Relaxed structures: Ba2MnHgS4

In Ba2MnHgS4, the spins of the Mn atoms were started parallel, alternating in sign from one plane of Mn to the next, or absent. Indices refer to the conventional cell of the ordered crystal (P4/mmm). The atoms, the lattice and the sizes of the moments relaxed in each state.

Ba2MnHgS4 (P4/mmm), spins ferromagnetic, relaxed in PBE:
{"group": "P4/mmm", "cell": {"a": 4.725, "c": 10.791}, "sites": [["Ba", "2h", 0.5, 0.5, 0.303], ["Hg", "1a", 0, 0, 0], ["Mn", "1b", 0, 0, 0.5], ["S", "2e", 0, 0.5, 0.5], ["S", "2g", 0, 0, 0.2226]]}

Ba2MnHgS4 (P4/mmm), spins alternating (001) planes, relaxed in PBE:
{"group": "P4/mmm", "cell": {"a": 4.739, "c": 10.767}, "sites": [["Ba", "2h", 0.5, 0.5, 0.3037], ["Hg", "1a", 0, 0, 0], ["Mn", "1b", 0, 0, 0.5], ["S", "2e", 0, 0.5, 0.5], ["S", "2g", 0, 0, 0.2228]]}

Ba2MnHgS4 (started in P4/mmm), spins alternating (100) planes, relaxed in PBE:
{"group": "Pmmm", "cell": {"a": 4.675, "b": 4.745, "c": 10.791}, "sites": [["Ba", "2t", 0.5, 0.5, 0.3026], ["Hg", "1a", 0, 0, 0], ["Mn", "1c", 0, 0, 0.5], ["S", "1d", 0.5, 0, 0.5], ["S", "1g", 0, 0.5, 0.5], ["S", "2q", 0, 0, 0.2229]]}

Ba2MnHgS4 (P4/mmm), spins alternating (110) planes, relaxed in PBE:
{"group": "P4/mmm", "cell": {"a": 4.746, "c": 10.8}, "sites": [["Ba", "2h", 0.5, 0.5, 0.3057], ["Hg", "1a", 0, 0, 0], ["Mn", "1b", 0, 0, 0.5], ["S", "2e", 0, 0.5, 0.5], ["S", "2g", 0, 0, 0.2195]]}

Ba2MnHgS4 (P4/mmm), no spin, relaxed in PBE:
{"group": "P4/mmm", "cell": {"a": 4.51, "c": 10.905}, "sites": [["Ba", "2h", 0.5, 0.5, 0.2968], ["Hg", "1a", 0, 0, 0], ["Mn", "1b", 0, 0, 0.5], ["S", "2e", 0, 0.5, 0.5], ["S", "2g", 0, 0, 0.2258]]}
